Relaxed structures: NaRhO2

Biaxial strain was applied to NaRhO2 in the (0001) plane. Positive strain is tensile. The atoms and the rest of the lattice relaxed, so that the only stress is the imposed one.

NaRhO2 (R-3m), -0.75% biaxial strain in the (0001) plane, relaxed in PBEsol (VASP):
{"group": "R-3m", "cell": {"a": 3.098, "c": 15.337}, "sites": [["Na", "3a", 0, 0, 0], ["O", "6c", 0, 0, 0.2326], ["Rh", "3b", 0, 0, 0.5]]}

NaRhO2 (R-3m), -0.75% biaxial strain in the (0001) plane, relaxed in PBE (SIESTA):
{"group": "R-3m", "cell": {"a": 3.141, "c": 15.62}, "sites": [["Na", "3a", 0, 0, 0], ["O", "6c", 0, 0, 0.233], ["Rh", "3b", 0, 0, 0.5]]}

NaRhO2 (R-3m), +0.75% biaxial strain in the (0001) plane, relaxed in PBEsol (VASP):
{"group": "R-3m", "cell": {"a": 3.145, "c": 15.128}, "sites": [["Na", "3a", 0, 0, 0], ["O", "6c", 0, 0, 0.2316], ["Rh", "3b", 0, 0, 0.5]]}

NaRhO2 (R-3m), +0.75% biaxial strain in the (0001) plane, relaxed in PBE (SIESTA):
{"group": "R-3m", "cell": {"a": 3.188, "c": 15.429}, "sites": [["Na", "3a", 0, 0, 0], ["O", "6c", 0, 0, 0.2321], ["Rh", "3b", 0, 0, 0.5]]}

NaRhO2 (R-3m), +1.5% biaxial strain in the (0001) plane, relaxed in PBE (SIESTA):
{"group": "R-3m", "cell": {"a": 3.212, "c": 15.335}, "sites": [["Na", "3a", 0, 0, 0], ["O", "6c", 0, 0, 0.2316], ["Rh", "3b", 0, 0, 0.5]]}

NaRhO2 (R-3m), +1.5% biaxial strain in the (0001) plane, other dimensions held, relaxed in PBEsol (VASP):
{"group": "R-3m", "cell": {"a": 3.169, "c": 15.23}, "sites": [["Na", "3a", 0, 0, 0], ["O", "6c", 0, 0, 0.2307], ["Rh", "3b", 0, 0, 0.5]]}

NaRhO2 (R-3m), +1.5% biaxial strain in the (0001) plane, other dimensions held, relaxed in PBE (SIESTA):
{"group": "R-3m", "cell": {"a": 3.212, "c": 15.523}, "sites": [["Na", "3a", 0, 0, 0], ["O", "6c", 0, 0, 0.2312], ["Rh", "3b", 0, 0, 0.5]]}
